Relaxed structures: Si3N4

Biaxial strain was applied to Si3N4 in the (0001) plane. Positive strain is tensile. The atoms and the rest of the lattice relaxed, so that the only stress is the imposed one.

Si3N4 (P63/m), relaxed in r2SCAN (our DFT code):
{"group": "P6_3/m", "cell": {"a": 7.606, "c": 2.906}, "sites": [["N", "2d", "1/3", "2/3", 0.75], ["N", "6h", 0.0313, 0.7009, 0.25], ["Si", "6h", 0.1754, 0.7694, 0.75]]}

Si3N4 (P63/m), relaxed in r2SCAN+rVV10 (VASP):
{"group": "P6_3/m", "cell": {"a": 7.596, "c": 2.903}, "sites": [["N", "2d", "1/3", "2/3", 0.75], ["N", "6h", 0.0309, 0.7006, 0.25], ["Si", "6h", 0.175, 0.769, 0.75]]}

Si3N4 (P63/m), relaxed in TM (VASP):
{"group": "P6_3/m", "cell": {"a": 7.617, "c": 2.905}, "sites": [["N", "2d", "1/3", "2/3", 0.75], ["N", "6h", 0.0294, 0.6993, 0.25], ["Si", "6h", 0.1739, 0.7675, 0.75]]}

Si3N4 (P63/m), +0.5% biaxial strain in the (0001) plane, relaxed in r2SCAN (our DFT code):
{"group": "P6_3/m", "cell": {"a": 7.644, "c": 2.9}, "sites": [["N", "2d", "1/3", "2/3", 0.75], ["N", "6h", 0.0313, 0.7009, 0.25], ["Si", "6h", 0.1761, 0.7698, 0.75]]}

Si3N4 (P63/m), +0.5% biaxial strain in the (0001) plane, relaxed in r2SCAN+rVV10 (VASP):
{"group": "P6_3/m", "cell": {"a": 7.634, "c": 2.897}, "sites": [["N", "2d", "1/3", "2/3", 0.75], ["N", "6h", 0.0309, 0.7005, 0.25], ["Si", "6h", 0.1756, 0.7693, 0.75]]}

Si3N4 (P63/m), +0.5% biaxial strain in the (0001) plane, relaxed in TM (VASP):
{"group": "P6_3/m", "cell": {"a": 7.655, "c": 2.899}, "sites": [["N", "2d", "1/3", "2/3", 0.75], ["N", "6h", 0.0295, 0.6992, 0.25], ["Si", "6h", 0.1746, 0.7679, 0.75]]}

Si3N4 (P63/m), +0.5% biaxial strain in the (0001) plane, relaxed in LDA (CP2K):
{"group": "P6_3/m", "cell": {"a": 7.605, "c": 2.885}, "sites": [["N", "2d", "1/3", "2/3", 0.75], ["N", "6h", 0.0293, 0.6986, 0.25], ["Si", "6h", 0.174, 0.7675, 0.75]]}

Si3N4 (P63/m), +1% biaxial strain in the (0001) plane, relaxed in r2SCAN (our DFT code):
{"group": "P6_3/m", "cell": {"a": 7.682, "c": 2.895}, "sites": [["N", "2d", "1/3", "2/3", 0.75], ["N", "6h", 0.0313, 0.7008, 0.25], ["Si", "6h", 0.1766, 0.7701, 0.75]]}

Si3N4 (P63/m), +1% biaxial strain in the (0001) plane, relaxed in r2SCAN+rVV10 (VASP):
{"group": "P6_3/m", "cell": {"a": 7.672, "c": 2.892}, "sites": [["N", "2d", "1/3", "2/3", 0.75], ["N", "6h", 0.0309, 0.7004, 0.25], ["Si", "6h", 0.1762, 0.7697, 0.75]]}

Si3N4 (P63/m), +1% biaxial strain in the (0001) plane, relaxed in TM (VASP):
{"group": "P6_3/m", "cell": {"a": 7.693, "c": 2.893}, "sites": [["N", "2d", "1/3", "2/3", 0.75], ["N", "6h", 0.0295, 0.6992, 0.25], ["Si", "6h", 0.1753, 0.7683, 0.75]]}

Si3N4 (P63/m), +1% biaxial strain in the (0001) plane, relaxed in LDA (CP2K):
{"group": "P6_3/m", "cell": {"a": 7.643, "c": 2.879}, "sites": [["N", "2d", "1/3", "2/3", 0.75], ["N", "6h", 0.0294, 0.6986, 0.25], ["Si", "6h", 0.1746, 0.7679, 0.75]]}

Si3N4 (P63/m), +1.5% biaxial strain in the (0001) plane, relaxed in r2SCAN (our DFT code):
{"group": "P6_3/m", "cell": {"a": 7.72, "c": 2.89}, "sites": [["N", "2d", "1/3", "2/3", 0.75], ["N", "6h", 0.0314, 0.7008, 0.25], ["Si", "6h", 0.1772, 0.7705, 0.75]]}

Si3N4 (P63/m), +1.5% biaxial strain in the (0001) plane, relaxed in r2SCAN+rVV10 (VASP):
{"group": "P6_3/m", "cell": {"a": 7.71, "c": 2.887}, "sites": [["N", "2d", "1/3", "2/3", 0.75], ["N", "6h", 0.031, 0.7004, 0.25], ["Si", "6h", 0.1768, 0.7701, 0.75]]}

Si3N4 (P63/m), +1.5% biaxial strain in the (0001) plane, relaxed in TM (VASP):
{"group": "P6_3/m", "cell": {"a": 7.731, "c": 2.888}, "sites": [["N", "2d", "1/3", "2/3", 0.75], ["N", "6h", 0.0296, 0.6991, 0.25], ["Si", "6h", 0.1759, 0.7688, 0.75]]}

Si3N4 (P63/m), +1.5% biaxial strain in the (0001) plane, relaxed in LDA (CP2K):
{"group": "P6_3/m", "cell": {"a": 7.681, "c": 2.874}, "sites": [["N", "2d", "1/3", "2/3", 0.75], ["N", "6h", 0.0295, 0.6986, 0.25], ["Si", "6h", 0.1753, 0.7684, 0.75]]}

Si3N4 (P63/m), +1.5% biaxial strain in the (0001) plane, other dimensions held, relaxed in r2SCAN (our DFT code):
{"group": "P6_3/m", "cell": {"a": 7.72, "c": 2.906}, "sites": [["N", "2d", "1/3", "2/3", 0.75], ["N", "6h", 0.0319, 0.7013, 0.25], ["Si", "6h", 0.1773, 0.7708, 0.75]]}

Si3N4 (P63/m), +1.5% biaxial strain in the (0001) plane, other dimensions held, relaxed in PBEsol (our DFT code):
{"group": "P6_3/m", "cell": {"a": 7.739, "c": 2.91}, "sites": [["N", "2d", "1/3", "2/3", 0.75], ["N", "6h", 0.0306, 0.7001, 0.25], ["Si", "6h", 0.1761, 0.7693, 0.75]]}

Si3N4 (P63/m), +1.5% biaxial strain in the (0001) plane, other dimensions held, relaxed in r2SCAN+rVV10 (VASP):
{"group": "P6_3/m", "cell": {"a": 7.71, "c": 2.903}, "sites": [["N", "2d", "1/3", "2/3", 0.75], ["N", "6h", 0.0315, 0.7009, 0.25], ["Si", "6h", 0.1769, 0.7704, 0.75]]}

Si3N4 (P63/m), +1.5% biaxial strain in the (0001) plane, other dimensions held, relaxed in TM (VASP):
{"group": "P6_3/m", "cell": {"a": 7.731, "c": 2.905}, "sites": [["N", "2d", "1/3", "2/3", 0.75], ["N", "6h", 0.0303, 0.6997, 0.25], ["Si", "6h", 0.176, 0.7691, 0.75]]}

Si3N4 (P63/m), +1.5% biaxial strain in the (0001) plane, other dimensions held, relaxed in LDA (CP2K):
{"group": "P6_3/m", "cell": {"a": 7.681, "c": 2.89}, "sites": [["N", "2d", "1/3", "2/3", 0.75], ["N", "6h", 0.0301, 0.6991, 0.25], ["Si", "6h", 0.1754, 0.7687, 0.75]]}
